Relaxed structures: HfSSe

In HfSSe, a fraction x of the Se atoms was replaced by Te. Every composition used one cell of 18 atoms with 6 of these sites, and the atoms and the lattice relaxed.

HfSTe (P-3m1), relaxed in PBE+D3(BJ) (VASP):
{"group": "P-3m1", "cell": {"a": 3.703, "c": 12.51}, "sites": [["Hf", "1a", 0, 0, 0], ["Hf", "1b", 0, 0, 0.5], ["S", "2d", "1/3", "2/3", 0.113], ["Te", "2d", "1/3", "2/3", 0.6502]]}
